Relaxed structures: Ta5VC3

One point defect at a time was put into Ta5VC3: V vacancy; V-on-Ta antisite (site 3 of 5). The perfect cell has 36 atoms. Its lattice was held, and the atoms relaxed.

A neutral V vacancy in Ta5VC3 (P3m1), 36-atom cell, relaxed in r2SCAN:
{"group": "P3m1", "cell": {"a": 6.163, "c": 14.6}, "sites": [["C", "1b", "1/3", "2/3", 0.3412], ["C", "1b", "1/3", "2/3", 0.6546], ["C", "1b", "1/3", "2/3", 0.9986], ["C", "3d", 0.3332, 0.1666, 0.998], ["C", "3d", 0.3334, 0.1667, 0.3393], ["C", "3d", 0.3483, 0.1741, 0.6596], ["Ta", "1a", 0, 0, 0.2521], ["Ta", "1a", 0, 0, 0.9112], ["Ta", "1c", "2/3", "1/3", 0.0844], ["Ta", "1c", "2/3", "1/3", 0.4283], ["Ta", "1c", "2/3", "1/3", 0.7518], ["Ta", "3d", 0.001, 0.5005, 0.9112], ["Ta", "3d", 0.1642, 0.3284, 0.7397], ["Ta", "3d", 0.1648, 0.3296, 0.4259], ["Ta", "3d", 0.1665, 0.3331, 0.0848], ["Ta", "3d", 0.5002, 0.0003, 0.2536], ["V", "3d", 0.505, 0.0101, 0.5858]]}

A neutral V vacancy in Ta5VC3 (P3m1), 36-atom cell, relaxed in PBEsol:
{"group": "P3m1", "cell": {"a": 6.134, "c": 14.525}, "sites": [["C", "1b", "1/3", "2/3", 0.3413], ["C", "1b", "1/3", "2/3", 0.6542], ["C", "1b", "1/3", "2/3", 0.9985], ["C", "3d", 0.3331, 0.1666, 0.3398], ["C", "3d", 0.3332, 0.1666, 0.9979], ["C", "3d", 0.3466, 0.1733, 0.6585], ["Ta", "1a", 0, 0, 0.2528], ["Ta", "1a", 0, 0, 0.9113], ["Ta", "1c", "2/3", "1/3", 0.0843], ["Ta", "1c", "2/3", "1/3", 0.4281], ["Ta", "1c", "2/3", "1/3", 0.7512], ["Ta", "3d", 0.001, 0.5005, 0.9113], ["Ta", "3d", 0.1644, 0.3287, 0.7394], ["Ta", "3d", 0.1653, 0.3307, 0.4262], ["Ta", "3d", 0.1665, 0.333, 0.0848], ["Ta", "3d", 0.5002, 0.0003, 0.254], ["V", "3d", 0.5056, 0.0111, 0.5859]]}

A neutral V-on-Ta antisite (site 3 of 5) in Ta5VC3 (P3m1), 36-atom cell, relaxed in r2SCAN:
{"group": "P3m1", "cell": {"a": 6.163, "c": 14.6}, "sites": [["C", "1c", "2/3", "1/3", 0.34], ["C", "1c", "2/3", "1/3", 0.6564], ["C", "1c", "2/3", "1/3", 0.9989], ["C", "3d", 0.1644, 0.3287, 0.3415], ["C", "3d", 0.1666, 0.3333, 0.657], ["C", "3d", 0.1667, 0.3334, 0.9989], ["Ta", "1a", 0, 0, 0.0855], ["Ta", "1a", 0, 0, 0.7438], ["Ta", "1b", "1/3", "2/3", 0.254], ["Ta", "1b", "1/3", "2/3", 0.9122], ["Ta", "3d", 0, 0.5, 0.0856], ["Ta", "3d", 0.0007, 0.5003, 0.4261], ["Ta", "3d", 0.3326, 0.1663, 0.254], ["Ta", "3d", 0.3333, 0.1666, 0.9122], ["Ta", "3d", 0.5002, 0.0004, 0.7439], ["V", "1a", 0, 0, 0.4185], ["V", "1b", "1/3", "2/3", 0.5844], ["V", "3d", 0.3321, 0.1661, 0.583]]}

A neutral V-on-Ta antisite (site 3 of 5) in Ta5VC3 (P3m1), 36-atom cell, relaxed in PBEsol:
{"group": "P3m1", "cell": {"a": 6.134, "c": 14.525}, "sites": [["C", "1a", 0, 0, 0.3402], ["C", "1a", 0, 0, 0.6561], ["C", "1a", 0, 0, 0.9988], ["C", "3d", 0, 0.5, 0.6567], ["C", "3d", 0.0048, 0.5024, 0.3417], ["C", "3d", 0.5, 0.0001, 0.9989], ["Ta", "1b", "1/3", "2/3", 0.0854], ["Ta", "1b", "1/3", "2/3", 0.7433], ["Ta", "1c", "2/3", "1/3", 0.2545], ["Ta", "1c", "2/3", "1/3", 0.9122], ["Ta", "3d", 0.1667, 0.3334, 0.9122], ["Ta", "3d", 0.167, 0.334, 0.2543], ["Ta", "3d", 0.3329, 0.1665, 0.7434], ["Ta", "3d", 0.3334, 0.1667, 0.0855], ["Ta", "3d", 0.3339, 0.167, 0.4264], ["V", "1b", "1/3", "2/3", 0.4182], ["V", "1c", "2/3", "1/3", 0.5845], ["V", "3d", 0.1673, 0.3346, 0.5832]]}
